Relaxed structures from a DFT study of C on In's site in In2O3 (Ia-3); C2-symmetric In site, C relaxed off the site, like an interstitial beside a vacancy

They can include metastable forms, forms that only their symmetry keeps from distorting, and reference structures, such as a clean host or a free molecule. Many lattices were held, and may come from another functional.

A supercell with the defect (1 C, 31 In and 48 O atoms, charge +1), relaxed in r2SCAN:
80
Lattice="0 0 -10.1756 0 10.1756 0 10.1756 0 0" pbc="T T T"
In 5.056 0.012 -10.115
In 2.635 7.95 -10.141
O 3.774 1.46 -9.321
O 6.493 3.711 -9.212
O 1.396 6.534 -9.158
O 8.847 8.814 -9.168
O 4.213 8.61 -8.959
O 6.124 6.467 -8.871
O 9.235 1.416 -8.83
O 0.986 3.704 -8.839
O 8.824 6.018 -8.759
O 6.489 0.947 -8.723
O 3.751 4.203 -8.721
O 1.409 9.349 -8.319
In 5.033 2.495 -7.97
In 10.082 7.531 -7.903
In 7.269 5.043 -7.66
In 2.211 5.111 -7.634
In 7.981 10.161 -7.613
In 5.119 7.62 -7.423
In 10.151 2.585 -7.343
C 1.912 9.75 -7.179
O 1.407 0.668 -6.642
O 8.83 4.112 -6.52
O 3.711 6.249 -6.504
O 2.764 9.057 -6.538
O 6.322 9.185 -6.51
O 6.047 3.687 -6.446
O 0.925 6.423 -6.402
O 9.156 8.737 -6.375
O 4.189 1.517 -6.308
O 8.83 1.344 -6.061
O 1.42 3.613 -6.09
O 6.497 6.444 -6.1
In 5.179 0.154 -5.104
In 2.633 2.191 -5.082
In 7.626 2.917 -5.109
In 10.164 5.028 -5.052
In 5.08 5.131 -5.104
In 2.446 7.275 -5.07
In 7.575 7.935 -5.041
In 10.085 10.164 -4.958
O 6.602 1.379 -4.092
O 3.666 3.798 -4.126
O 8.743 6.415 -4.098
O 1.412 8.82 -4.04
O 1.011 1.417 -3.798
O 4.082 6.597 -3.789
O 6.009 8.806 -3.775
O 9.2 3.631 -3.739
O 6.428 4.147 -3.683
O 3.787 0.977 -3.629
O 1.315 6.038 -3.643
O 8.802 9.156 -3.585
In 5.121 2.58 -2.865
In 0.004 7.616 -2.819
In 2.241 0.014 -2.503
In 7.269 0.009 -2.499
In 2.897 5.1 -2.547
In 7.967 5.077 -2.534
In 0.015 2.55 -2.2
In 5.084 7.656 -2.201
O 6.433 6.082 -1.458
O 8.849 0.979 -1.431
O 4.13 3.695 -1.368
O 1.358 4.116 -1.422
O 3.756 9.201 -1.437
O 6.072 1.427 -1.342
O 9.212 6.512 -1.323
O 1.007 8.751 -1.196
O 1.42 1.347 -0.979
O 8.756 3.746 -0.97
O 3.666 6.413 -1.002
O 6.535 8.841 -0.962
In 10.167 0.039 -0.006
In 7.617 2.201 -0.002
In 2.582 2.898 -0.001
In 0.018 5.095 -0.01
In 5.106 5.078 -0.021
In 7.643 7.297 -0.016

A supercell with the defect (1 C, 63 In and 96 O atoms, charge +1), relaxed in r2SCAN:
160
Lattice="-10.1756 -10.1756 0 -10.1756 0 -10.1756 0 -10.1756 -10.1756" pbc="T T T"
O -11.518 -11.533 -19.353
O -14.297 -13.818 -19.014
O -16.614 -16.187 -18.93
In -13.104 -15.297 -17.823
In -12.372 -10.185 -17.784
In -15.275 -12.725 -17.453
In -10.213 -7.59 -17.513
C -8.251 -10.591 -17.396
O -8.761 -9.501 -16.856
O -16.627 -14.293 -16.671
O -13.913 -11.15 -16.679
O -14.3 -16.688 -16.625
O -11.143 -11.604 -16.568
O -16.165 -18.825 -16.483
O -18.945 -16.74 -16.259
O -13.847 -13.926 -16.242
O -11.512 -8.82 -16.232
In -15.176 -20.199 -15.284
In -12.728 -17.446 -15.284
In -15.274 -15.274 -15.268
In -7.554 -7.994 -15.263
In -10.2 -15.305 -15.244
In -17.812 -13.063 -15.24
In -12.752 -12.401 -15.236
In -10.246 -10.192 -15.16
In -10.171 -5.107 -15.246
O -16.697 -16.604 -14.258
O -11.61 -13.931 -14.282
O -8.743 -11.525 -14.278
O -13.817 -8.828 -14.316
O -13.779 -18.972 -14.241
O -9.169 -8.759 -13.986
O -11.162 -16.706 -13.914
O -16.236 -13.837 -13.918
O -14.301 -11.592 -13.92
O -11.14 -6.529 -13.921
O -13.93 -16.23 -13.839
O -19.018 -14.298 -13.827
O -8.858 -14.308 -13.829
O -11.54 -11.179 -13.789
O -6.399 -9.237 -13.811
In -15.253 -17.792 -13.035
In -10.185 -12.741 -13.03
In -17.463 -15.265 -12.714
In -12.387 -15.275 -12.713
In -13.083 -10.169 -12.694
In -7.954 -10.18 -12.7
In -2.89 -10.174 -12.699
In -12.382 -5.087 -12.714
In -10.177 -17.801 -12.368
In -15.261 -12.72 -12.373
In -5.103 -12.696 -12.38
In -10.167 -7.633 -12.382
O -11.53 -19.377 -11.59
O -8.823 -16.241 -11.603
O -13.921 -14.296 -11.612
O -16.609 -11.16 -11.646
O -6.426 -11.139 -11.571
O -11.499 -9.201 -11.615
O -8.834 -6.055 -11.595
O -11.148 -13.852 -11.509
O -9.199 -11.599 -11.517
O -4.127 -8.755 -11.5
O -14.273 -8.741 -11.537
O -6.063 -6.534 -11.493
O -11.147 -3.649 -11.508
O -19.358 -11.604 -11.377
O -16.693 -13.961 -11.156
O -6.519 -13.9 -11.166
O -8.74 -8.824 -11.169
O -11.601 -6.426 -11.153
O -11.604 -16.612 -11.138
O -13.834 -11.518 -11.149
O -3.65 -11.51 -11.136
In -10.19 -20.315 -10.178
In -7.597 -17.463 -10.189
In -15.251 -15.28 -10.188
In -10.164 -15.263 -10.178
In -5.091 -15.257 -10.181
In -12.713 -13.059 -10.189
In -17.727 -12.397 -10.16
In -7.632 -12.378 -10.157
In -10.176 -10.174 -10.174
In -12.728 -7.973 -10.174
In -2.56 -7.977 -10.177
In -7.635 -7.281 -10.161
In -10.177 -5.082 -10.184
In -12.728 -2.884 -10.177
In -15.295 -10.168 -10.145
In -5.093 -10.172 -10.15
O -16.581 -8.735 -9.34
O -8.75 -13.913 -9.193
O -11.6 -11.525 -9.195
O -6.522 -8.817 -9.186
O -3.67 -6.459 -9.198
O -13.858 -6.437 -9.219
O -8.787 -3.648 -9.169
O -16.13 -11.758 -8.992
O -14.235 -13.901 -8.86
O -9.206 -16.688 -8.843
O -6.066 -11.593 -8.811
O -0.975 -8.766 -8.821
O -11.125 -8.743 -8.839
O -9.199 -6.474 -8.829
O -11.555 -4.148 -8.762
O -11.502 -14.302 -8.745
O -8.842 -11.147 -8.734
O -13.884 -9.218 -8.741
O -3.733 -9.217 -8.729
O -6.428 -6.022 -8.713
O -8.759 -0.816 -8.363
In -10.186 -12.729 -7.961
In -15.325 -7.686 -7.985
In -5.095 -7.631 -7.96
In -10.27 -2.635 -7.922
In -7.973 -15.271 -7.635
In -12.385 -10.18 -7.636
In -7.301 -10.175 -7.614
In -7.977 -5.059 -7.629
In -2.876 -5.099 -7.642
In -5.061 -2.547 -7.432
In -10.174 -7.634 -7.293
O -7.395 -1.107 -6.589
O -14.053 -11.163 -6.517
O -8.847 -9.209 -6.491
O -11.52 -6.067 -6.526
O -1.351 -6.058 -6.506
O -6.459 -3.924 -6.518
O -9.214 -13.875 -6.417
O -11.206 -11.611 -6.417
O -6.065 -8.752 -6.425
O -4.127 -6.49 -6.43
O -9.258 -3.71 -6.415
O -11.624 -8.847 -6.06
O -8.737 -6.427 -6.065
O -3.68 -3.724 -6.092
O -6.527 -11.518 -6.039
In -12.753 -12.393 -5.066
In -10.199 -10.173 -5.066
In -5.095 -10.17 -5.078
In -7.631 -7.965 -5.08
In -2.547 -7.278 -5.087
In -5.092 -5.037 -5.096
In -7.732 -2.903 -5.091
O -6.507 -6.385 -4.152
O -8.77 -11.523 -4.059
O -1.433 -3.751 -4.107
O -6.098 -3.583 -3.788
O -4.162 -1.379 -3.772
O -6.43 -9.169 -3.655
O -9.207 -8.751 -3.731
O -3.742 -6.033 -3.68
O -11.534 -11.164 -3.635
In -5.072 -7.61 -2.891
In -10.171 -12.715 -2.849
In -7.286 -5.074 -2.55
In -7.964 -10.158 -2.52
O -6.046 -6.464 -1.389
O -3.751 -4.091 -1.445
O -8.773 -8.837 -0.956

A supercell with the defect (1 C, 31 In and 48 O atoms, charge +1), relaxed in HSE06:
80
Lattice="0 0 -10.1514 0 10.1514 0 10.1514 0 0" pbc="T T T"
In 5.035 0.009 -10.093
In 2.623 7.924 -10.125
O 3.774 1.47 -9.315
O 6.471 3.703 -9.189
O 1.383 6.518 -9.138
O 8.82 8.793 -9.145
O 6.104 6.452 -8.851
O 4.194 8.582 -8.945
O 9.208 1.412 -8.81
O 0.975 3.697 -8.819
O 6.47 0.944 -8.705
O 3.731 4.194 -8.704
O 8.794 6.007 -8.738
O 1.399 9.307 -8.265
In 5.015 2.491 -7.954
In 10.049 7.512 -7.885
In 7.241 5.034 -7.642
In 2.196 5.099 -7.619
In 7.956 10.137 -7.596
In 5.097 7.599 -7.408
In 10.111 2.586 -7.326
C 1.901 9.712 -7.138
O 1.398 0.647 -6.607
O 8.798 4.103 -6.503
O 3.693 6.234 -6.489
O 2.759 9.031 -6.499
O 6.289 9.163 -6.496
O 6.029 3.682 -6.432
O 0.914 6.403 -6.389
O 9.115 8.715 -6.36
O 4.176 1.526 -6.288
O 8.802 1.341 -6.05
O 1.404 3.599 -6.079
O 6.47 6.43 -6.087
In 5.165 0.165 -5.093
In 2.621 2.19 -5.067
In 7.6 2.914 -5.096
In 5.06 5.119 -5.092
In 2.428 7.251 -5.055
In 10.128 5.018 -5.04
In 7.545 7.917 -5.031
In 10.05 10.14 -4.944
O 6.581 1.38 -4.081
O 3.651 3.792 -4.114
O 8.712 6.402 -4.086
O 1.396 8.794 -4.022
O 1.002 1.412 -3.788
O 4.063 6.581 -3.782
O 5.99 8.788 -3.769
O 9.17 3.626 -3.731
O 6.405 4.135 -3.674
O 3.771 0.98 -3.621
O 1.302 6.022 -3.635
O 8.772 9.135 -3.578
In 5.101 2.575 -2.858
In 10.144 7.599 -2.813
In 2.228 0.014 -2.498
In 7.242 0.01 -2.494
In 2.883 5.087 -2.543
In 7.94 5.066 -2.529
In 0.008 2.545 -2.195
In 5.065 7.638 -2.2
O 6.411 6.069 -1.454
O 8.817 0.982 -1.43
O 4.112 3.69 -1.368
O 1.347 4.104 -1.418
O 3.739 9.176 -1.438
O 6.055 1.423 -1.343
O 9.181 6.497 -1.321
O 0.998 8.732 -1.187
O 1.406 1.343 -0.98
O 8.728 3.737 -0.971
O 3.653 6.396 -1.007
O 6.511 8.818 -0.964
In 10.127 0.041 -0.015
In 7.589 2.195 -0.004
In 2.568 2.894 -0.003
In 0.008 5.083 -0.011
In 5.087 5.065 -0.023
In 7.616 7.279 -0.018

A supercell with the defect (1 C, 31 In and 48 O atoms, charge +1), relaxed in PBEsol:
80
Lattice="0 0 -10.1698 0 10.1698 0 10.1698 0 0" pbc="T T T"
In 5.044 0.013 -10.109
In 2.626 7.944 -10.134
O 3.757 1.453 -9.305
O 6.48 3.708 -9.205
O 1.386 6.528 -9.153
O 8.832 8.809 -9.163
O 6.114 6.462 -8.867
O 4.199 8.61 -8.948
O 9.217 1.413 -8.825
O 0.981 3.7 -8.834
O 8.811 6.016 -8.757
O 6.474 0.949 -8.719
O 3.743 4.197 -8.718
O 1.394 9.341 -8.316
In 5.023 2.496 -7.967
In 10.069 7.528 -7.902
In 7.257 5.04 -7.656
In 2.201 5.107 -7.63
In 7.969 10.156 -7.61
In 5.109 7.614 -7.418
In 10.138 2.581 -7.337
C 1.896 9.744 -7.173
O 1.394 0.675 -6.639
O 8.818 4.108 -6.516
O 3.702 6.245 -6.499
O 2.752 9.052 -6.529
O 6.313 9.177 -6.505
O 6.036 3.686 -6.442
O 0.919 6.418 -6.401
O 9.141 8.735 -6.373
O 4.177 1.513 -6.307
O 8.816 1.344 -6.058
O 1.412 3.613 -6.086
O 6.483 6.441 -6.099
In 5.17 0.157 -5.101
In 2.624 2.188 -5.078
In 7.614 2.917 -5.106
In 5.068 5.13 -5.101
In 2.436 7.273 -5.069
In 10.151 5.025 -5.05
In 7.562 7.933 -5.04
In 10.071 10.16 -4.956
O 6.59 1.38 -4.085
O 3.66 3.795 -4.121
O 8.733 6.413 -4.097
O 1.401 8.816 -4.037
O 1.005 1.415 -3.793
O 4.07 6.592 -3.786
O 5.999 8.803 -3.773
O 9.186 3.631 -3.736
O 6.417 4.145 -3.684
O 3.776 0.976 -3.628
O 1.306 6.035 -3.643
O 8.787 9.15 -3.585
In 5.111 2.579 -2.867
In 10.165 7.611 -2.82
In 2.228 0.013 -2.5
In 7.256 0.009 -2.497
In 2.89 5.098 -2.547
In 7.957 5.074 -2.534
In 0.008 2.548 -2.197
In 5.073 7.652 -2.199
O 6.423 6.08 -1.456
O 8.835 0.98 -1.429
O 4.12 3.695 -1.368
O 1.352 4.111 -1.419
O 3.745 9.195 -1.43
O 6.06 1.424 -1.34
O 9.199 6.506 -1.324
O 1.001 8.747 -1.198
O 1.411 1.346 -0.978
O 8.746 3.743 -0.971
O 3.661 6.409 -1.003
O 6.518 8.836 -0.962
In 10.153 0.038 -0.006
In 7.605 2.198 -0.003
In 2.577 2.897 -0.001
In 0.012 5.09 -0.01
In 5.098 5.074 -0.023
In 7.631 7.291 -0.018
